Relaxed structures: GdCo2B2C

Films of GdCo2B2C with (100) faces were cut to different thicknesses. Each has the bulk's composition, and bare surfaces. The in-plane lattice was held at the bulk's, and all atoms relaxed.

GdCo2B2C (I4/mmm), spin-polarized, relaxed in PBEsol (VASP):
{"group": "I4/mmm", "cell": {"a": 3.523, "c": 10.179}, "sites": [["B", "4e", 0, 0, 0.3519], ["C", "2b", 0, 0, 0.5], ["Co", "4d", 0, 0.5, 0.25], ["Gd", "2a", 0, 0, 0]]}

The (100) surface of GdCo2B2C (I4/mmm), 3.5 Å film, spin-polarized, relaxed in PBEsol (VASP):
12
Lattice="10.1787 0 0 0 3.5226 0 0 0 14.7614" pbc="T T F"
C 0 1.761 6.466
Co 2.419 0 6.575
Co 7.76 0 6.575
B 1.453 1.761 6.68
Gd 5.089 1.761 6.654
B 8.725 1.761 6.68
Gd 0 0 8.107
B 3.636 0 8.081
B 6.543 0 8.081
Co 2.67 1.761 8.187
Co 7.508 1.761 8.187
C 5.089 0 8.295

The (100) surface of GdCo2B2C (I4/mmm), 5.3 Å film, spin-polarized, relaxed in PBEsol (VASP):
18
Lattice="10.1787 0 0 0 3.5226 0 0 0 16.5228" pbc="T T F"
C 0 1.761 6.38
Co 2.457 0 6.596
Co 7.722 0 6.596
B 1.442 1.761 6.615
Gd 5.089 1.761 6.589
B 8.737 1.761 6.615
Gd 0 0 8.261
B 3.564 0 8.261
C 5.089 0 8.261
B 6.614 0 8.261
Co 2.541 1.761 8.261
Co 7.637 1.761 8.261
Co 2.457 0 9.926
Co 7.722 0 9.926
B 1.442 1.761 9.907
Gd 5.089 1.761 9.933
B 8.737 1.761 9.907
C 0 1.761 10.143

The (100) surface of GdCo2B2C (I4/mmm), 7.0 Å film, spin-polarized, relaxed in PBEsol (VASP):
24
Lattice="10.1787 0 0 0 3.5226 0 0 0 18.2842" pbc="T T F"
C 0 1.761 6.367
Co 2.432 0 6.602
Co 7.747 0 6.602
B 1.438 1.761 6.625
Gd 5.089 1.761 6.614
B 8.741 1.761 6.625
Gd 0 0 8.223
B 3.571 0 8.241
C 5.089 0 8.235
B 6.608 0 8.241
Co 2.534 1.761 8.271
Co 7.645 1.761 8.271
Co 2.555 0 10.013
Co 7.623 0 10.013
C 0 1.761 10.05
B 1.518 1.761 10.043
B 8.66 1.761 10.043
Gd 5.089 1.761 10.062
Gd 0 0 11.67
B 3.651 0 11.659
B 6.527 0 11.659
Co 2.658 1.761 11.682
Co 7.521 1.761 11.682
C 5.089 0 11.917
